In3Al2As2Sb3 (R3m)

The starting structure is that of InSb (F-43m), with 2/5 of the Sb replaced by As and 2/5 of the In replaced by Al in one ordered arrangement.

How was it computed?
PBE: plane-wave DFT (VASP), gave the structure
PET-OMAD-S: machine-learned potential, relaxed for itself

Computing times, on virtual CPUs of a shared server
Method | k-points | One run
PBE (VASP) | 6×6×6 | 2.7 min on 4 CPUs
MS2 (VASP) | 6×6×6 | 16 min on 12 CPUs
HSE06 (VASP) | 3×3×3 | 6.6 min on 16 CPUs
PET-OMAD-S | n/a | under 1 s on 1 CPU
One run is the wall time to compute the 10-atom cell from scratch, at fixed geometry with those k-points, plus any analysis of its bands, orbitals and charges, which differs between methods.

What does the calculation predict?
Method | Formation energy (eV/atom) | Volume per atom (Å³) | Bulk modulus (GPa)
PBE | −0.156 | 31.05 | n/a
PET-OMAD-S | −0.122 | 29.64 | 49

It has no band gap in PBE.

What is known of its stability?
At 0 K, PET-OMAD-S finds no imaginary vibration in a supercell of 40 atoms.

Where are the atoms?
Trigonal, R3m (No. 160, hexagonal axes), with a = 4.436 Å, c = 54.666 Å
Al 3a (0, 0, 0.0022), 3a (0, 0, 0.3931)
As 3a (0, 0, 0.0478), 3a (0, 0, 0.6567)
In 3a (0, 0, 0.7960), 3a (0, 0, 0.2019), 3a (0, 0, 0.6078)
Sb 3a (0, 0, 0.4425), 3a (0, 0, 0.8481), 3a (0, 0, 0.2538)